Computed properties of Cs2RbBr3F6 (C2/m)

Cs2RbBr3F6 was modelled from RbBrF2 (R-3m) by replacing 66.7% of the Rb by Cs in an ordered pattern.

The DFT code relaxed the cell in PBEsol, with the DFT code's soft PAW datasets, plane waves to 420 eV, Gaussian smearing of 0.02 eV. A copy was also relaxed with the hybrid HSE06 and the machine-learned potential PET-MAD-S 1.6.

Computing times, on virtual CPUs of a shared AMD EPYC server
Method | k-points | One run
PBEsol | 4×4×4 | 43 s on 1 CPU
r2SCAN | 4×4×4 | 56 s on 1 CPU
r2SCANh | 3×3×3 | 1.8 min on 2 CPUs
HSE06 | 3×3×3 | 81 s on 2 CPUs
PET-MAD-S 1.6 | n/a | under 1 s on 1 CPU
One run is the wall time to compute the 12-atom cell from scratch, at fixed geometry with those k-points, plus any analysis of its bands, orbitals and charges, which differs between methods. Semilocal runs correct the energies, forces and stresses of r2SCANh and HSE06 for a coarse k-mesh, and a single run's time leaves them out.

The formation energy's elemental references include the Br2 molecule. The HSE06 k-mesh is coarse, which can put its gap about 0.05 eV off.

The crystal is monoclinic (C2/m). Its primitive cell in fractional coordinates:
a, b, c = 6.581, 8.268, 8.272 Å; α, β, γ = 120.02°, 114.84°, 77.87°
F 0.8299 0.3333 0.2924
F 0.8304 0.6538 0.929
F 0.8304 0.0128 0.6085
F 0.1701 0.3333 0.0409
F 0.1696 0.6538 0.7249
F 0.1696 0.0128 0.4044
Br 0.5 0.3333 0.1667
Br 0.5 0.6544 0.8272
Br 0.5 0.0122 0.5061
Cs 0 0.0009 0.0004
Cs 0 0.6658 0.3329
Rb 0 0.3333 0.6667

Band gap (eV): PBEsol gives 3.04, HSE06 gives 4.82
Formation energy (eV/atom): PBEsol gives −1.848, HSE06 gives −1.822, PET-MAD-S 1.6 gives −1.962
Volume per atom (Å³): PBEsol gives 29.47, HSE06 gives 30.80, PET-MAD-S 1.6 gives 29.42
Harmonic-mean electron mass (m_e): PBEsol gives 1.127, HSE06 gives 0.966
Harmonic-mean hole mass (m_e): PBEsol gives 3.16, HSE06 gives 3.50
Mean electronic permittivity: PBEsol gives 2.19

In PBEsol the gap is indirect; the valence edge is mainly Br p and F p; the conduction edge is mainly Br p and F p.

At 0 K, PBEsol finds a vibration that is very soft or unstable.